Relaxed structures: SnGe8Si3

In SnGe8Si3, every Sn atom was replaced by C or Pb. Each began in the structure of SnGe8Si3, and the atoms and the lattice relaxed within its symmetry.

SnGe8Si3 (P3m1), relaxed in r2SCAN (VASP):
{"group": "P3m1", "cell": {"a": 4.006, "c": 19.878}, "sites": [["Ge", "1b", "1/3", "2/3", 0.3202], ["Ge", "1b", "1/3", "2/3", 0.6472], ["Ge", "1b", "1/3", "2/3", 0.8501], ["Ge", "1b", "1/3", "2/3", 0.9742], ["Ge", "1c", "2/3", "1/3", 0.0162], ["Ge", "1c", "2/3", "1/3", 0.3618], ["Ge", "1c", "2/3", "1/3", 0.4864], ["Ge", "1c", "2/3", "1/3", 0.8081], ["Si", "1b", "1/3", "2/3", 0.5253], ["Si", "1c", "2/3", "1/3", 0.1371], ["Si", "1c", "2/3", "1/3", 0.6865], ["Sn", "1b", "1/3", "2/3", 0.1871]]}

CGe8Si3 (P3m1), unstable to distortion according to a learned potential, relaxed in PBEsol (VASP):
{"group": "P3m1", "cell": {"a": 3.821, "c": 19.043}, "sites": [["C", "1b", "1/3", "2/3", 0.188], ["Ge", "1b", "1/3", "2/3", 0.2935], ["Ge", "1b", "1/3", "2/3", 0.6418], ["Ge", "1b", "1/3", "2/3", 0.8604], ["Ge", "1b", "1/3", "2/3", 0.9885], ["Ge", "1c", "2/3", "1/3", 0.0366], ["Ge", "1c", "2/3", "1/3", 0.3432], ["Ge", "1c", "2/3", "1/3", 0.4714], ["Ge", "1c", "2/3", "1/3", 0.812], ["Si", "1b", "1/3", "2/3", 0.5157], ["Si", "1c", "2/3", "1/3", 0.1626], ["Si", "1c", "2/3", "1/3", 0.6863]]}

PbGe8Si3 (P3m1), relaxed in PBEsol (VASP):
{"group": "P3m1", "cell": {"a": 4.013, "c": 20.011}, "sites": [["Ge", "1b", "1/3", "2/3", 0.3244], ["Ge", "1b", "1/3", "2/3", 0.6478], ["Ge", "1b", "1/3", "2/3", 0.8482], ["Ge", "1b", "1/3", "2/3", 0.9715], ["Ge", "1c", "2/3", "1/3", 0.0129], ["Ge", "1c", "2/3", "1/3", 0.365], ["Ge", "1c", "2/3", "1/3", 0.489], ["Ge", "1c", "2/3", "1/3", 0.8069], ["Pb", "1b", "1/3", "2/3", 0.189], ["Si", "1b", "1/3", "2/3", 0.5269], ["Si", "1c", "2/3", "1/3", 0.1323], ["Si", "1c", "2/3", "1/3", 0.6861]]}
